Relaxed structures: YSc2InN4

In YSc2InN4, every N atom was replaced by P or As. Each began in the structure of YSc2InN4, and the atoms and the lattice relaxed within its symmetry.

YSc2InN4 (I4/mmm), relaxed in PBE (SIESTA):
{"group": "I4/mmm", "cell": {"a": 4.704, "c": 9.33}, "sites": [["In", "2b", 0, 0, 0.5], ["N", "4c", 0, 0.5, 0], ["N", "4e", 0, 0, 0.2492], ["Sc", "4d", 0, 0.5, 0.25], ["Y", "2a", 0, 0, 0]]}

YSc2InAs4 (I4/mmm), relaxed in r2SCAN (our DFT code):
{"group": "I4/mmm", "cell": {"a": 5.647, "c": 11.28}, "sites": [["As", "4c", 0, 0.5, 0], ["As", "4e", 0, 0, 0.2526], ["In", "2b", 0, 0, 0.5], ["Sc", "4d", 0, 0.5, 0.25], ["Y", "2a", 0, 0, 0]]}

YSc2InAs4 (I4/mmm), relaxed in PBE (SIESTA):
{"group": "I4/mmm", "cell": {"a": 5.669, "c": 11.399}, "sites": [["As", "4c", 0, 0.5, 0], ["As", "4e", 0, 0, 0.2501], ["In", "2b", 0, 0, 0.5], ["Sc", "4d", 0, 0.5, 0.25], ["Y", "2a", 0, 0, 0]]}
